Relaxed structures: Ti4O5

In Ti4O5, one Ti atom in 16 was replaced by Ag or Cd. All runs used one cell of 36 atoms, in which the atoms and the lattice relaxed.

Ag substituting for Ti in Ti4O5 (I4/m), 1 in 16, relaxed in r2SCAN:
36
Lattice="6.7284 -0.0175 4.1496 6.7284 -0.0175 -4.1496 -0.0176 6.6141 -4.1496" pbc="T T T"
O 7.336 4.54 -6.23
O 4.608 5.968 -6.234
Ti 5.915 1.758 -4.15
O 7.736 2.852 -4.15
O 5.372 3.892 -4.15
Ti 7.412 4.74 -4.15
O 2.708 5.228 -4.15
O 9.394 5.341 -4.15
Ti 4.67 5.83 -4.15
Ti 11.501 5.983 -4.15
O 6.654 6.539 -4.15
Ti 4.135 1.376 -2.166
Ti 1.361 2.583 -2.197
O 6.083 2.044 -2.077
O 10.052 3.216 -2.123
Ti 5.204 3.996 -2.123
O 7.336 4.54 -2.069
Ti 2.672 5.13 -2.094
Ti 9.4 5.113 -2.055
O 4.608 5.968 -2.065
Ti 10.863 1.359 -1.983
Ti 8.089 2.565 -1.952
O 3.324 3.233 -2.026
Ti 11.933 3.979 -2.027
O 8.901 0.561 -1.933
Ti 8.553 0.704 0
Ag 2.102 1.019 0
O 4.327 1.213 0
O 10.615 1.297 0
Ti 6.248 1.868 0
O 8.194 2.748 0
O 5.515 3.933 0
Ti 7.399 4.765 0
O 6.685 6.551 0
O 8.901 0.561 1.933
O 6.083 2.044 2.077

Ag substituting for Ti in Ti4O5 (I4/m), 1 in 16, relaxed in PBEsol:
36
Lattice="6.656 -0.0207 4.1315 6.656 -0.0207 -4.1315 -0.0205 6.5673 -4.1315" pbc="T T T"
O 7.256 4.533 -6.193
O 4.574 5.927 -6.196
Ti 5.866 1.75 -4.131
O 7.669 2.837 -4.131
O 5.297 3.844 -4.131
Ti 7.275 4.724 -4.131
O 2.69 5.168 -4.131
O 9.273 5.281 -4.131
Ti 4.672 5.808 -4.131
Ti 11.346 5.863 -4.131
O 13.232 6.472 -4.131
Ti 1.367 2.588 -2.176
Ti 4.077 1.376 -2.136
O 6.033 2.012 -2.077
O 9.962 3.202 -2.107
Ti 5.187 3.968 -2.103
O 7.257 4.533 -2.07
Ti 2.638 5.096 -2.1
O 4.574 5.927 -2.067
Ti 10.733 1.355 -1.995
Ti 8.023 2.567 -1.955
O 3.306 3.223 -2.024
Ti 11.843 3.948 -2.029
Ti 9.294 5.075 -2.031
O 8.8 0.544 -1.932
O 6.61 -0.009 0
Ti 8.487 0.675 0
Ag 2.025 0.976 0
O 4.24 1.231 0
O 10.523 1.25 0
Ti 6.14 1.9 0
O 8.122 2.695 0
O 5.386 3.872 0
Ti 7.294 4.684 0
O 8.8 0.544 1.932
O 6.033 2.012 2.077

Cd substituting for Ti in Ti4O5 (I4/m), 1 in 16, relaxed in r2SCAN (doubtful: the cells may differ in a second way, such as a distortion that only some of them made, so their differences needn't come from the stated change):
36
Lattice="6.7537 -0.0301 4.1333 6.7537 -0.0301 -4.1333 -0.0302 6.627 -4.1333" pbc="T T T"
O 7.284 4.64 -6.198
O 4.571 5.927 -6.208
Ti 5.909 1.762 -4.133
O 7.889 2.726 -4.133
O 5.457 3.872 -4.133
Ti 7.461 4.717 -4.133
O 2.765 5.254 -4.133
O 9.46 5.333 -4.133
Ti 4.785 5.835 -4.133
Ti 11.536 6.048 -4.133
O 6.654 6.579 -4.133
Ti 4.184 1.342 -2.15
O 6.14 2.063 -2.057
Ti 1.463 2.801 -2.096
O 10.177 3.224 -2.104
Ti 5.296 4.011 -2.117
O 7.284 4.64 -2.068
Ti 2.575 5.093 -2.058
Ti 9.329 5.063 -2.075
O 4.571 5.927 -2.059
Ti 10.938 1.312 -1.984
Ti 8.217 2.77 -2.038
O 3.423 3.254 -2.029
Ti 12.05 3.981 -2.017
O 8.949 0.645 -1.943
Ti 8.571 0.604 0
Cd 1.956 0.744 0
O 4.154 1.184 0
O 10.612 1.302 0
Ti 6.059 1.842 0
O 8.04 2.589 0
O 5.522 3.948 0
Ti 7.513 4.593 0
O 6.677 6.493 0
O 8.949 0.645 1.943
O 6.14 2.063 2.057

Cd substituting for Ti in Ti4O5 (I4/m), 1 in 16, relaxed in PBEsol:
36
Lattice="6.6448 -0.0115 4.1416 6.6448 -0.0115 -4.1416 -0.0117 6.5635 -4.1416" pbc="T T T"
O 7.238 4.573 -6.204
O 4.566 5.933 -6.207
Ti 5.825 1.796 -4.142
O 7.751 2.752 -4.142
O 5.332 3.846 -4.142
Ti 7.298 4.705 -4.142
O 2.693 5.205 -4.142
O 9.285 5.285 -4.142
Ti 4.72 5.801 -4.142
Ti 11.34 5.882 -4.142
O 13.223 6.498 -4.142
Ti 4.096 1.39 -2.158
Ti 1.367 2.65 -2.191
O 6.039 2.021 -2.086
O 9.961 3.216 -2.102
Ti 5.197 3.98 -2.096
O 7.238 4.573 -2.079
Ti 2.627 5.085 -2.071
Ti 9.272 5.074 -2.071
O 4.566 5.933 -2.076
O 8.778 0.615 -1.97
Ti 10.74 1.379 -1.983
Ti 8.012 2.638 -1.951
O 3.316 3.227 -2.039
Ti 11.841 3.968 -2.046
O 6.603 0 0
Ti 8.471 0.662 0
Cd 1.975 0.795 0
O 4.155 1.226 0
O 10.491 1.261 0
Ti 6.091 1.917 0
O 8.102 2.684 0
O 5.342 3.876 0
Ti 7.278 4.635 0
O 8.778 0.615 1.97
O 6.039 2.021 2.086
